Relaxed structures: Al2TeSe

One point defect at a time was put into Al2TeSe: Se vacancy; Te vacancy. The perfect cell has 28 atoms. Its lattice was held, and the atoms relaxed.

A neutral Se vacancy in Al2TeSe (R3m), 28-atom cell, relaxed in PBE+D3(BJ) (VASP):
{"group": "R3", "cell": {"a": 10.321, "c": 24.917}, "sites": [["Al", "3a", 0, 0, 0.4592], ["Al", "3a", 0, 0, 0.561], ["Al", "9b", 0.0513, 0.2397, 0.229], ["Al", "9b", 0.0525, 0.2418, 0.1269], ["Al", "9b", 0.1548, 0.7106, 0.5655], ["Al", "9b", 0.1713, 0.7063, 0.4617], ["Se", "9b", 0.0579, 0.2486, 0.4185], ["Se", "9b", 0.1397, 0.7231, 0.7528], ["Te", "3a", 0, 0, 0.9625], ["Te", "9b", 0.0498, 0.238, 0.6164], ["Te", "9b", 0.1441, 0.7177, 0.9501]]}

A neutral Te vacancy in Al2TeSe (R3m), 28-atom cell, relaxed in PBE+D3(BJ) (VASP):
{"group": "R3", "cell": {"a": 10.321, "c": 24.917}, "sites": [["Al", "3a", 0, 0, 0.1769], ["Al", "3a", 0, 0, 0.2788], ["Al", "9b", 0.0512, 0.2405, 0.8444], ["Al", "9b", 0.0626, 0.246, 0.9465], ["Al", "9b", 0.152, 0.7092, 0.1747], ["Al", "9b", 0.1813, 0.1493, 0.6107], ["Se", "3a", 0, 0, 0.4554], ["Se", "9b", 0.0514, 0.2406, 0.1341], ["Se", "9b", 0.1452, 0.7175, 0.4675], ["Te", "9b", 0.0681, 0.255, 0.3302], ["Te", "9b", 0.1428, 0.7327, 0.6649]]}
